Relaxed structures: MgCd3S3Se

In MgCd3S3Se, a fraction x of the Cd atoms was replaced by Zn. Every composition used one cell of 8 atoms with 3 of these sites, and the atoms and the lattice relaxed.

MgCd3S3Se (Cm), relaxed in BEEF-vdW (VASP):
{"group": "Cm", "cell": {"a": 14.046, "b": 4.222, "c": 7.3, "beta": 100.06}, "sites": [["Cd", "2a", 0.0037, 0, 0.006], ["Cd", "2a", 0.0039, 0.5, 0.4965], ["Cd", "2a", 0.2517, 0.5, 0.2515], ["Mg", "2a", 0.241, 0, 0.7458], ["S", "2a", 0.1906, 0, 0.0559], ["S", "2a", 0.191, 0.5, 0.5714], ["S", "2a", 0.4392, 0.5, 0.3141], ["Se", "2a", 0.4289, 0, 0.8086]]}

MgCd3S3Se (Cm), relaxed in vdW-DF-C09 (SIESTA):
{"group": "Cm", "cell": {"a": 13.722, "b": 4.141, "c": 7.152, "beta": 100.14}, "sites": [["Cd", "2a", 0.0028, 0.5, 0.4933], ["Cd", "2a", 0.0041, 0, 0.0084], ["Cd", "2a", 0.2514, 0.5, 0.2513], ["Mg", "2a", 0.2417, 0, 0.7465], ["S", "2a", 0.1895, 0.5, 0.5664], ["S", "2a", 0.1904, 0, 0.0609], ["S", "2a", 0.4384, 0.5, 0.3139], ["Se", "2a", 0.4317, 0, 0.8093]]}

MgZnCd2S3Se (Cm), relaxed in PBEsol (our DFT code):
{"group": "Cm", "cell": {"a": 13.413, "b": 4.054, "c": 7.019, "beta": 99.7}, "sites": [["Cd", "2a", 0.2507, 0, 0.7576], ["Cd", "2a", 0.4976, 0, 0.5031], ["Mg", "2a", 0.2552, 0.5, 0.2493], ["S", "2a", 0.0597, 0, 0.7018], ["S", "2a", 0.307, 0, 0.4328], ["S", "2a", 0.3219, 0.5, 0.9459], ["Se", "2a", 0.0606, 0.5, 0.1688], ["Zn", "2a", 0.4974, 0.5, 0.9909]]}

MgZnCd2S3Se (Cm), relaxed in BEEF-vdW (VASP):
{"group": "Cm", "cell": {"a": 13.692, "b": 4.136, "c": 7.171, "beta": 99.64}, "sites": [["Cd", "2a", 0.2509, 0, 0.7563], ["Cd", "2a", 0.4967, 0, 0.5023], ["Mg", "2a", 0.2556, 0.5, 0.2487], ["S", "2a", 0.059, 0, 0.7027], ["S", "2a", 0.3052, 0, 0.4275], ["S", "2a", 0.3219, 0.5, 0.9493], ["Se", "2a", 0.0629, 0.5, 0.1702], ["Zn", "2a", 0.4978, 0.5, 0.9929]]}

MgZnCd2S3Se (Cm), relaxed in vdW-DF-C09 (SIESTA):
{"group": "Cm", "cell": {"a": 13.403, "b": 4.066, "c": 7.029, "beta": 99.65}, "sites": [["Cd", "2a", 0.2514, 0, 0.7573], ["Cd", "2a", 0.498, 0, 0.5056], ["Mg", "2a", 0.2543, 0.5, 0.2486], ["S", "2a", 0.0603, 0, 0.702], ["S", "2a", 0.3071, 0, 0.4322], ["S", "2a", 0.3217, 0.5, 0.945], ["Se", "2a", 0.0598, 0.5, 0.169], ["Zn", "2a", 0.4975, 0.5, 0.9904]]}

MgZn2CdS3Se (Cm), relaxed in r2SCAN (our DFT code):
{"group": "Cm", "cell": {"a": 13.211, "b": 3.965, "c": 6.964, "beta": 99.98}, "sites": [["Cd", "2a", 0.4924, 0.5, 0.9813], ["Mg", "2a", 0.2613, 0.5, 0.2592], ["S", "2a", 0.0656, 0, 0.6706], ["S", "2a", 0.2977, 0.5, 0.9215], ["S", "2a", 0.3208, 0, 0.4563], ["Se", "2a", 0.0654, 0.5, 0.2062], ["Zn", "2a", 0.0007, 0.5, 0.5122], ["Zn", "2a", 0.2462, 0, 0.7428]]}

MgZn2CdS3Se (Cm), relaxed in PBEsol (our DFT code):
{"group": "Cm", "cell": {"a": 13.114, "b": 3.941, "c": 6.931, "beta": 99.87}, "sites": [["Cd", "2a", 0.4924, 0.5, 0.9812], ["Mg", "2a", 0.2618, 0.5, 0.2585], ["S", "2a", 0.0656, 0, 0.6711], ["S", "2a", 0.2979, 0.5, 0.9197], ["S", "2a", 0.3209, 0, 0.4576], ["Se", "2a", 0.0646, 0.5, 0.2059], ["Zn", "2a", 0.0007, 0.5, 0.5133], ["Zn", "2a", 0.2462, 0, 0.7428]]}

MgZn2CdS3Se (Cm), relaxed in vdW-DF-C09 (SIESTA):
{"group": "Cm", "cell": {"a": 13.131, "b": 3.948, "c": 6.947, "beta": 99.97}, "sites": [["Cd", "2a", 0.4926, 0.5, 0.977], ["Mg", "2a", 0.2614, 0.5, 0.2599], ["S", "2a", 0.0661, 0, 0.6687], ["S", "2a", 0.2979, 0.5, 0.921], ["S", "2a", 0.3209, 0, 0.4602], ["Se", "2a", 0.0639, 0.5, 0.2042], ["Zn", "2a", 0.0006, 0.5, 0.5134], ["Zn", "2a", 0.2466, 0, 0.7456]]}

MgZn3S3Se (Cm), relaxed in r2SCAN (our DFT code):
{"group": "Cm", "cell": {"a": 12.924, "b": 3.906, "c": 6.79, "beta": 99.91}, "sites": [["Mg", "2a", 0.2577, 0.5, 0.253], ["S", "2a", 0.0639, 0, 0.6877], ["S", "2a", 0.3106, 0.5, 0.9244], ["S", "2a", 0.3175, 0, 0.4527], ["Se", "2a", 0.0569, 0.5, 0.1855], ["Zn", "2a", 0.0006, 0.5, 0.513], ["Zn", "2a", 0.2487, 0, 0.7495], ["Zn", "2a", 0.4941, 0.5, 0.9843]]}

MgZn3S3Se (Cm), relaxed in PBEsol (our DFT code):
{"group": "Cm", "cell": {"a": 12.852, "b": 3.884, "c": 6.762, "beta": 99.86}, "sites": [["Mg", "2a", 0.258, 0.5, 0.2527], ["S", "2a", 0.064, 0, 0.6877], ["S", "2a", 0.3105, 0.5, 0.9229], ["S", "2a", 0.3179, 0, 0.4545], ["Se", "2a", 0.0562, 0.5, 0.1854], ["Zn", "2a", 0.0008, 0.5, 0.5136], ["Zn", "2a", 0.2485, 0, 0.7496], ["Zn", "2a", 0.494, 0.5, 0.9836]]}

MgZn3S3Se (Cm), relaxed in BEEF-vdW (VASP):
{"group": "Cm", "cell": {"a": 13.109, "b": 3.962, "c": 6.883, "beta": 99.93}, "sites": [["Mg", "2a", 0.2583, 0.5, 0.253], ["S", "2a", 0.0634, 0, 0.6877], ["S", "2a", 0.3104, 0.5, 0.926], ["S", "2a", 0.3165, 0, 0.4501], ["Se", "2a", 0.0584, 0.5, 0.1863], ["Zn", "2a", 0, 0.5, 0.5126], ["Zn", "2a", 0.2486, 0, 0.7491], ["Zn", "2a", 0.4944, 0.5, 0.9853]]}

MgZn3S3Se (Cm), relaxed in vdW-DF-C09 (SIESTA):
{"group": "Cm", "cell": {"a": 12.863, "b": 3.899, "c": 6.778, "beta": 99.93}, "sites": [["Mg", "2a", 0.2574, 0.5, 0.2519], ["S", "2a", 0.0644, 0, 0.6874], ["S", "2a", 0.3108, 0.5, 0.9219], ["S", "2a", 0.3177, 0, 0.4546], ["Se", "2a", 0.0554, 0.5, 0.186], ["Zn", "2a", 0.0007, 0.5, 0.5163], ["Zn", "2a", 0.2489, 0, 0.7501], ["Zn", "2a", 0.4947, 0.5, 0.9817]]}
